Computed properties of MgZnCr2O8 (P2)

This crystal was modelled from MgZnW2O8 (P2; itself made from ZnWO4 by substitution) by replacing W by Cr.

Structure relaxed by PBE in the program VASP. Relaxed separately: the machine-learned potential PET-OMat-S.

Computing times, on virtual CPUs of a shared server
Method | k-points | One run
PBE (VASP) | 5×4×5 | 3.8 min on 1 CPU
PET-OMat-S | n/a | under 1 s on 1 CPU
One run is the wall time to compute the 12-atom cell from scratch, at fixed geometry with those k-points, plus any analysis of its bands, orbitals and charges, which differs between methods.

A machine-learned potential finds that this structure, once disturbed, distorts and gains at least 147 meV per atom. The properties listed below are for a state with no moment on Cr.

Property | Method and value
Band gap (eV) | PBE gives 0.76
Formation energy (eV/atom) | PBE gives −1.726
Volume per atom (Å³) | PBE gives 10.37, PET-OMat-S gives 10.40
Harmonic-mean electron mass (m_e) | PBE gives 1.151

In PBE the gap is direct; the valence edge is mainly O p; the conduction edge is mainly Cr d. In Quantum ESPRESSO, PBE gives a band gap of 0.86 eV.

At 0 K, PET-OMat-S finds it unstable against strain.

{"space_group": "P2 (No. 3)", "abc_angstrom": [4.632, 5.678, 4.731], "angles": [90, 90.68, 90], "sites": [["O", "2e", 0.211, 0.1051, 0.2002], ["O", "2e", 0.2092, 0.8974, 0.7003], ["O", "2e", 0.2473, 0.3698, 0.6431], ["O", "2e", 0.2459, 0.635, 0.1454], ["Mg", "1d", 0.5, 0.689, 0.5], ["Zn", "1c", 0.5, 0.2953, 0], ["Cr", "1b", 0, 0.1875, 0.5], ["Cr", "1a", 0, 0.8135, 0]]}

Mg has 6 O at 2.04 to 2.27 Å; Zn has 6 O at 1.97 to 2.37 Å; Cr has 6 O at 1.67 to 2.14 Å.